Trigonal Zr2PdAu3Al2 from first principles

This crystal was derived from Zr2PdNi3Al2 (P3m1) by replacing Ni by Au.

The DFT code relaxed the cell in r2SCAN, with the DFT code's soft PAW datasets, plane waves to 500 eV, Gaussian smearing of 0.1 eV. A copy was also relaxed with the hybrid HSE06, PBEsol and the machine-learned potential MACE-MPA-0.

Computing times, on virtual CPUs of a shared AMD EPYC server
Method | k-points | One run
r2SCAN | 11×11×5 | 2.1 min on 1 CPU
PBEsol | 11×11×5 | 74 s on 1 CPU
r2SCAN+SOC | 11×11×5 | 2.7 min on 2 CPUs
HSE06 | 9×9×4 | 87 s on 8 CPUs
HISS | 9×9×4 | 86 s on 8 CPUs
MACE-MPA-0 | n/a | under 1 s on 1 CPU
One run is the wall time to compute the 8-atom cell from scratch, at fixed geometry with those k-points, plus any analysis of its bands, orbitals and charges, which differs between methods.

HSE06 tends to make a metal's bands too wide and its moments too large, so a GGA is often nearer to measurement. The density of states is a broadened average over interpolated bands, and can be 20% or more from the value at the Fermi level itself.

Trigonal, P3m1 (No. 156), with a = 4.405 Å, c = 8.621 Å
Al 1c (2/3, 1/3, 0.234), 1c (2/3, 1/3, 0.753)
Au 1a (0, 0, 0.329), 1a (0, 0, 0.656), 1b (1/3, 2/3, 0.142)
Zr 1a (0, 0, 0.985), 1b (1/3, 2/3, 0.489)
Pd 1b (1/3, 2/3, 0.815)

Property | r2SCAN | HSE06 | PBEsol | MACE-MPA-0
Formation energy (eV/atom) | −0.687 | −0.715 | −0.682 | −0.640
Volume per atom (Å³) | 18.11 | 18.04 | 17.77 | 18.34
Bulk modulus (GPa) | n/a | n/a | 155 | 133
Density of states at E_F (states/eV per atom) | 0.49 | 0.34 | 0.52 | n/a
Shear modulus (GPa) | n/a | n/a | 60 | 55
Debye temperature from elasticity (K) | n/a | n/a | 301 | 289
Highest phonon at Γ (cm⁻¹) | n/a | n/a | 299 | 273

It has no band gap in r2SCAN. It has none in HSE06 or HISS either. The force field EAM disagrees on the shear modulus, giving 14 GPa.

At 0 K, MACE-MPA-0 finds no imaginary vibration in a supercell of 32 atoms.